Relaxed structures: MgZn4O5

One point defect at a time was put into MgZn4O5: O vacancy (site 3 of 5); Zn vacancy (site 2 of 4). The perfect cell has 30 atoms. Its lattice was held, and the atoms relaxed.

MgZn4O5 (R3m), relaxed in PBEsol (VASP):
{"group": "R3m", "cell": {"a": 3.228, "c": 39.393}, "sites": [["Mg", "3a", 0, 0, 0.2006], ["O", "3a", 0, 0, 0.1505], ["O", "3a", 0, 0, 0.3499], ["O", "3a", 0, 0, 0.5496], ["O", "3a", 0, 0, 0.75], ["O", "3a", 0, 0, 0.9499], ["Zn", "3a", 0, 0, 0], ["Zn", "3a", 0, 0, 0.4001], ["Zn", "3a", 0, 0, 0.5997], ["Zn", "3a", 0, 0, 0.8001]]}

A neutral O vacancy (site 3 of 5) in MgZn4O5 (R3m), 30-atom cell, relaxed in PBEsol (VASP):
29
Lattice="-4.842 -2.7955 0 4.842 -2.7955 0 1.614 0.9318 13.131" pbc="T T T"
O -1.612 -2.795 1.978
O 1.613 -2.795 1.985
O 0 -0.002 1.985
Zn -0.001 -3.73 2.646
Zn 3.225 -3.727 2.646
Zn 1.618 -0.929 2.646
O 0 -3.726 4.635
O -1.613 -0.933 4.635
O 1.614 -0.932 4.635
Mg 0.001 -1.863 5.216
Mg -3.228 -1.863 5.276
Mg 3.228 -1.864 5.276
O -3.228 -1.863 7.255
O 3.228 -1.864 7.255
Zn -1.464 -2.709 7.849
Zn 1.462 -2.707 7.849
Zn 0 -0.176 7.849
O -1.603 -2.789 9.828
O 1.603 -2.789 9.828
O 0 -0.012 9.828
Zn 0 -3.74 10.478
Zn 3.217 -3.721 10.478
Zn 1.625 -0.925 10.478
O 0 -3.73 12.468
O 3.225 -3.726 12.468
O 1.616 -0.931 12.467
Zn 0 -1.864 13.117
Zn 3.228 -1.864 13.126
Zn 1.614 0.932 13.126

A neutral Zn vacancy (site 2 of 4) in MgZn4O5 (R3m), 30-atom cell, spin-polarized, relaxed in PBEsol (VASP):
29
Lattice="-4.842 -2.7955 0 4.842 -2.7955 0 1.614 0.9318 13.131" pbc="T T T"
O -1.615 -2.78 1.977
O 1.602 -2.803 1.977
O 0.013 -0.008 1.977
Zn -0.011 -3.734 2.627
Zn 3.228 -3.714 2.631
Zn 1.625 -0.938 2.631
O -0.002 -3.729 4.595
O 3.228 -3.725 4.601
O 1.616 -0.933 4.601
Mg 1.613 -4.658 5.218
Mg 0 -1.865 5.218
Mg 3.229 -1.863 5.225
O 1.605 -4.654 7.191
O 0 -1.874 7.191
O 3.237 -1.858 7.197
Zn -1.602 -2.801 7.902
Zn 1.602 -2.803 7.902
Zn 4.843 -2.783 7.902
O -1.813 -2.68 9.8
O 1.812 -2.681 9.8
O 0 -0.23 9.8
Zn 3.228 -3.727 10.531
Zn 1.614 -0.932 10.531
O -1.614 -0.932 12.498
O 1.614 -0.932 12.498
O 0 -3.727 12.644
Zn 1.596 -4.649 13.113
Zn 0 -1.884 13.113
Zn 3.246 -1.853 13.114
